Relaxed structures: CaZrHf2O7

Biaxial strain was applied to CaZrHf2O7 in the (001) plane. Positive strain is tensile. Indices refer to the conventional cell of the ordered crystal (C2). The atoms and the rest of the lattice relaxed, so that the only stress is the imposed one.

CaZrHf2O7 (C2), relaxed in HSE06:
{"group": "C2", "cell": {"a": 6.816, "b": 9.269, "c": 5.463, "beta": 99.64}, "sites": [["Ca", "2a", 0, 0.9918, 0], ["Hf", "4c", 0.246, 0.7919, 0.6002], ["O", "2b", 0, 0.2483, 0.5], ["O", "4c", 0.0588, 0.7926, 0.269], ["O", "4c", 0.1909, 0.4727, 0.2118], ["O", "4c", 0.2463, 0.6244, 0.8177], ["Zr", "2a", 0, 0.6086, 0]]}

CaZrHf2O7 (C2), relaxed in r2SCAN+rVV10:
{"group": "C2", "cell": {"a": 6.874, "b": 9.02, "c": 5.426, "beta": 98.45}, "sites": [["Ca", "2a", 0, 0.9989, 0], ["Hf", "4c", 0.243, 0.7924, 0.5901], ["O", "2b", 0, 0.2472, 0.5], ["O", "4c", 0.0579, 0.7951, 0.2643], ["O", "4c", 0.1968, 0.4749, 0.2133], ["O", "4c", 0.2395, 0.6167, 0.7994], ["Zr", "2a", 0, 0.6074, 0]]}

CaZrHf2O7 (C2), -1% biaxial strain in the (001) plane, relaxed in HSE06:
{"group": "C2", "cell": {"a": 6.748, "b": 9.176, "c": 5.51, "beta": 99.22}, "sites": [["Ca", "2a", 0, 0.9922, 0], ["Hf", "4c", 0.2447, 0.7923, 0.5994], ["O", "2b", 0, 0.2461, 0.5], ["O", "4c", 0.0597, 0.7935, 0.2694], ["O", "4c", 0.1914, 0.4733, 0.2111], ["O", "4c", 0.246, 0.6232, 0.8149], ["Zr", "2a", 0, 0.609, 0]]}

CaZrHf2O7 (C2), -1% biaxial strain in the (001) plane, relaxed in PBEsol:
{"group": "C2", "cell": {"a": 6.75, "b": 9.066, "c": 5.481, "beta": 98.77}, "sites": [["Ca", "2a", 0, 0.9945, 0], ["Hf", "4c", 0.2427, 0.7928, 0.5955], ["O", "2b", 0, 0.2466, 0.5], ["O", "4c", 0.0593, 0.7944, 0.2663], ["O", "4c", 0.1955, 0.4745, 0.2108], ["O", "4c", 0.2438, 0.6192, 0.8064], ["Zr", "2a", 0, 0.6088, 0]]}

CaZrHf2O7 (C2), -1% biaxial strain in the (001) plane, relaxed in r2SCAN:
{"group": "C2", "cell": {"a": 6.778, "b": 9.097, "c": 5.495, "beta": 98.78}, "sites": [["Ca", "2a", 0, 0.9949, 0], ["Hf", "4c", 0.2433, 0.7927, 0.5951], ["O", "2b", 0, 0.2466, 0.5], ["O", "4c", 0.0598, 0.7945, 0.2671], ["O", "4c", 0.195, 0.4741, 0.2115], ["O", "4c", 0.2431, 0.6198, 0.8059], ["Zr", "2a", 0, 0.6084, 0]]}

CaZrHf2O7 (C2), -1% biaxial strain in the (001) plane, relaxed in r2SCAN+rVV10:
{"group": "C2", "cell": {"a": 6.806, "b": 8.928, "c": 5.464, "beta": 97.96}, "sites": [["Ca", "2a", 0, 0.0004, 0], ["Hf", "4c", 0.2413, 0.7931, 0.5888], ["O", "2b", 0, 0.2454, 0.5], ["O", "4c", 0.0586, 0.7961, 0.264], ["O", "4c", 0.198, 0.4757, 0.2123], ["O", "4c", 0.2384, 0.6145, 0.7946], ["Zr", "2a", 0, 0.6075, 0]]}

CaZrHf2O7 (C2), +1% biaxial strain in the (001) plane, relaxed in HSE06:
{"group": "C2", "cell": {"a": 6.884, "b": 9.361, "c": 5.416, "beta": 100.05}, "sites": [["Ca", "2a", 0, 0.9915, 0], ["Hf", "4c", 0.2476, 0.7915, 0.6011], ["O", "2b", 0, 0.2499, 0.5], ["O", "4c", 0.0582, 0.7918, 0.2688], ["O", "4c", 0.19, 0.472, 0.2124], ["O", "4c", 0.2465, 0.6258, 0.8208], ["Zr", "2a", 0, 0.6084, 0]]}

CaZrHf2O7 (C2), +1% biaxial strain in the (001) plane, relaxed in PBEsol:
{"group": "C2", "cell": {"a": 6.887, "b": 9.249, "c": 5.394, "beta": 99.66}, "sites": [["Ca", "2a", 0, 0.9931, 0], ["Hf", "4c", 0.2459, 0.7917, 0.5976], ["O", "2b", 0, 0.2502, 0.5], ["O", "4c", 0.0575, 0.7927, 0.2663], ["O", "4c", 0.1935, 0.4731, 0.2124], ["O", "4c", 0.2451, 0.6227, 0.8143], ["Zr", "2a", 0, 0.6083, 0]]}

CaZrHf2O7 (C2), +1% biaxial strain in the (001) plane, relaxed in r2SCAN:
{"group": "C2", "cell": {"a": 6.915, "b": 9.281, "c": 5.408, "beta": 99.68}, "sites": [["Ca", "2a", 0, 0.9935, 0], ["Hf", "4c", 0.2466, 0.7916, 0.5971], ["O", "2b", 0, 0.2498, 0.5], ["O", "4c", 0.0584, 0.7927, 0.267], ["O", "4c", 0.193, 0.4727, 0.2131], ["O", "4c", 0.2444, 0.6232, 0.8136], ["Zr", "2a", 0, 0.608, 0]]}

CaZrHf2O7 (C2), +1% biaxial strain in the (001) plane, relaxed in r2SCAN+rVV10:
{"group": "C2", "cell": {"a": 6.942, "b": 9.108, "c": 5.388, "beta": 98.95}, "sites": [["Ca", "2a", 0, 0.9979, 0], ["Hf", "4c", 0.2448, 0.7918, 0.5912], ["O", "2b", 0, 0.2481, 0.5], ["O", "4c", 0.0573, 0.7942, 0.2646], ["O", "4c", 0.1954, 0.4742, 0.2146], ["O", "4c", 0.2405, 0.619, 0.8044], ["Zr", "2a", 0, 0.6074, 0]]}

CaZrHf2O7 (C2), +2% biaxial strain in the (001) plane, relaxed in HSE06 (doubtful: two programs disagree under PBEsol):
{"group": "C2", "cell": {"a": 6.952, "b": 9.454, "c": 5.37, "beta": 100.47}, "sites": [["Ca", "2a", 0, 0.9913, 0], ["Hf", "4c", 0.2493, 0.7911, 0.602], ["O", "2b", 0, 0.251, 0.5], ["O", "4c", 0.0581, 0.7911, 0.2685], ["O", "4c", 0.189, 0.4713, 0.213], ["O", "4c", 0.2467, 0.6272, 0.8239], ["Zr", "2a", 0, 0.6084, 0]]}

CaZrHf2O7 (C2), +2% biaxial strain in the (001) plane, relaxed in PBEsol (doubtful: two programs disagree under PBEsol):
{"group": "C2", "cell": {"a": 6.955, "b": 9.341, "c": 5.35, "beta": 100.12}, "sites": [["Ca", "2a", 0, 0.9926, 0], ["Hf", "4c", 0.2477, 0.7913, 0.5987], ["O", "2b", 0, 0.2512, 0.5], ["O", "4c", 0.0572, 0.7919, 0.2663], ["O", "4c", 0.1922, 0.4723, 0.2132], ["O", "4c", 0.2457, 0.6245, 0.8184], ["Zr", "2a", 0, 0.6083, 0]]}

CaZrHf2O7 (C2), +2% biaxial strain in the (001) plane, relaxed in r2SCAN (doubtful: two programs disagree under PBEsol):
{"group": "C2", "cell": {"a": 6.983, "b": 9.372, "c": 5.364, "beta": 100.14}, "sites": [["Ca", "2a", 0, 0.993, 0], ["Hf", "4c", 0.2485, 0.7912, 0.5982], ["O", "2b", 0, 0.2505, 0.5], ["O", "4c", 0.0583, 0.7919, 0.267], ["O", "4c", 0.1917, 0.4719, 0.214], ["O", "4c", 0.2449, 0.6251, 0.8177], ["Zr", "2a", 0, 0.6081, 0]]}

CaZrHf2O7 (C2), +2% biaxial strain in the (001) plane, relaxed in r2SCAN+rVV10:
{"group": "C2", "cell": {"a": 7.011, "b": 9.199, "c": 5.349, "beta": 99.47}, "sites": [["Ca", "2a", 0, 0.9968, 0], ["Hf", "4c", 0.247, 0.7912, 0.5924], ["O", "2b", 0, 0.2485, 0.5], ["O", "4c", 0.0572, 0.7934, 0.2649], ["O", "4c", 0.1937, 0.4735, 0.2159], ["O", "4c", 0.2415, 0.6213, 0.8097], ["Zr", "2a", 0, 0.6076, 0]]}

CaZrHf2O7 (C2), +2% biaxial strain in the (001) plane, other dimensions held, relaxed in HSE06:
{"group": "C2", "cell": {"a": 6.952, "b": 9.454, "c": 5.466, "beta": 99.82}, "sites": [["Ca", "2a", 0, 0.9908, 0], ["Hf", "4c", 0.2481, 0.7913, 0.6024], ["O", "2b", 0, 0.2527, 0.5], ["O", "4c", 0.0593, 0.7908, 0.2712], ["O", "4c", 0.1879, 0.4701, 0.2097], ["O", "4c", 0.247, 0.6282, 0.8243], ["Zr", "2a", 0, 0.6076, 0]]}

CaZrHf2O7 (C2), +2% biaxial strain in the (001) plane, other dimensions held, relaxed in PBEsol:
{"group": "C2", "cell": {"a": 6.955, "b": 9.341, "c": 5.44, "beta": 99.4}, "sites": [["Ca", "2a", 0, 0.992, 0], ["Hf", "4c", 0.2466, 0.7915, 0.5991], ["O", "2b", 0, 0.2528, 0.5], ["O", "4c", 0.0585, 0.7914, 0.2687], ["O", "4c", 0.1908, 0.4711, 0.21], ["O", "4c", 0.2465, 0.6257, 0.8194], ["Zr", "2a", 0, 0.6078, 0]]}

CaZrHf2O7 (C2), +2% biaxial strain in the (001) plane, other dimensions held, relaxed in r2SCAN:
{"group": "C2", "cell": {"a": 6.983, "b": 9.372, "c": 5.455, "beta": 99.41}, "sites": [["Ca", "2a", 0, 0.9924, 0], ["Hf", "4c", 0.2473, 0.7915, 0.5985], ["O", "2b", 0, 0.2522, 0.5], ["O", "4c", 0.0595, 0.7915, 0.2694], ["O", "4c", 0.1905, 0.4708, 0.2108], ["O", "4c", 0.2455, 0.6261, 0.8185], ["Zr", "2a", 0, 0.6075, 0]]}

CaZrHf2O7 (C2), +2% biaxial strain in the (001) plane, other dimensions held, relaxed in r2SCAN+rVV10:
{"group": "C2", "cell": {"a": 7.011, "b": 9.199, "c": 5.429, "beta": 98.63}, "sites": [["Ca", "2a", 0, 0.9963, 0], ["Hf", "4c", 0.2457, 0.7916, 0.5926], ["O", "2b", 0, 0.2501, 0.5], ["O", "4c", 0.0585, 0.7929, 0.2669], ["O", "4c", 0.1924, 0.4723, 0.213], ["O", "4c", 0.2424, 0.6225, 0.8106], ["Zr", "2a", 0, 0.607, 0]]}
